Crystal record: Sc4SiGeS2 (P2/m)

This crystal was derived from Sc2GeS (R-3m) by making a 1 + 1 superlattice of Ge and Sn (11-20) planes ({110} on the underlying cubic axes), then replacing Sn by Si.

The geometry is from r2SCAN (VASP, 500 eV cutoff) under symmetry constraints. Values from PBEsol (GPAW) and the machine-learned potential MACE-MPA-0 follow a separate relaxation.

Computing times, on virtual CPUs of a shared AMD EPYC server
Method | k-points | One run
r2SCAN (VASP) | 6×10×6 | not given
r2SCAN (GPAW) | 6×10×6 | 27 min on 8 CPUs
PBEsol (GPAW) | 6×10×6 | 5.7 min on 8 CPUs
SCAN (VASP) | 6×10×6 | not given
r2SCAN-L (VASP) | 6×10×6 | not given
HSE06 (VASP) | 6×10×6 | not given
HSEsol (VASP) | 4×6×4 | not given
MACE-MPA-0 | n/a | under 1 s on 1 CPU
One run is the wall time to compute the 8-atom cell from scratch, at fixed geometry with those k-points, plus any analysis of its bands, orbitals and charges, which differs between methods. HSE06 (VASP) takes its exact exchange from every second k-point along each axis.

The formation energy's elemental references include the S8 molecule.

Method | Formation energy (eV/atom) | Volume per atom (Å³) | Bulk modulus (GPa)
r2SCAN | −1.485 | 19.41 | n/a
PBEsol | −1.392 | 18.49 | n/a
MACE-MPA-0 | −1.305 | 19.18 | 72

It has no band gap in r2SCAN. It has none in HSE06 either.

At 0 K, MACE-MPA-0 finds no imaginary vibration in a supercell of 64 atoms.

The crystal is monoclinic (P2/m). Its primitive cell in POSCAR format:
Sc4SiGeS2
1.0
-2.1167 6.1749 0
0 0 3.7697
6.6754 -0.0129 0
S Sc Si Ge
2 4 1 1
Direct
0.5 0 0.5
0 0.5 0.5
0.7509 0 0.2493
0.2487 0.5 0.249
0.2491 0 0.7507
0.7513 0.5 0.751
0 0 0
0.5 0.5 0